Hexagonal KBaGeO3F from first principles

KBaGeO3F was built from KSrCO3F (P-6m2) by replacing C by Ge, then replacing Sr by Ba.

Method
r2SCAN: meta-GGA DFT (VASP), gave the structure
HSE06@PBE: hybrid DFT (GPAW), at the r2SCAN geometry
PBEsol: plane-wave DFT (Quantum ESPRESSO), relaxed for itself
SevenNet-0: machine-learned potential, relaxed for itself

Computing times, on virtual CPUs of a shared Intel Xeon server
Method | k-points | One run
r2SCAN (VASP) | 5×5×5 | not given
r2SCAN (GPAW) | 5×5×5 | 3 min on 2 CPUs
PBEsol (Quantum ESPRESSO) | 5×5×5 | not given
LAK (VASP) | 5×5×5 | not given
HSE06@PBE (GPAW) | 3×3×3 | 64 s on 2 CPUs
SevenNet-0 | n/a | under 1 s on 1 CPU
One run is the wall time to compute the 7-atom cell from scratch, at fixed geometry with those k-points, plus any analysis of its bands, orbitals and charges, which differs between methods.

A machine-learned potential finds that this structure, once disturbed, distorts and gains at least 23 meV per atom.

Structure
data_KBaGeO3F
_symmetry_space_group_name_H-M 'P-6m2'
_symmetry_Int_Tables_number 187
_cell_length_a 5.942
_cell_length_b 5.942
_cell_length_c 4.866
_cell_angle_alpha 90
_cell_angle_beta 90
_cell_angle_gamma 120
loop_
_atom_site_label
_atom_site_fract_x
_atom_site_fract_y
_atom_site_fract_z
Ge1 0 0 0.5
O1 0.3301 0.1651 0.5
F1 0.3333 0.6667 0
K1 0.6667 0.3333 0
Ba1 0.3333 0.6667 0.5

K has 6 O at 2.99 Å; Ge has 3 O at 1.70 Å.

Stability
At 0 K, SevenNet-0 finds it unstable, with imaginary vibration at the zone centre (down to 75i cm⁻¹).

Properties
Property | Method and value
Band gap (eV) | r2SCAN gives 3.37, HSE06@PBE gives 4.58, PBEsol gives 2.88
Formation energy (eV/atom) | r2SCAN gives −2.361, PBEsol gives −2.189, SevenNet-0 gives −2.215
Volume per atom (Å³) | r2SCAN gives 21.26, PBEsol gives 21.03, SevenNet-0 gives 22.27
Harmonic-mean electron mass (m_e) | r2SCAN gives 0.569, PBEsol gives 0.538

In r2SCAN the gap is direct; the valence edge is mainly O p.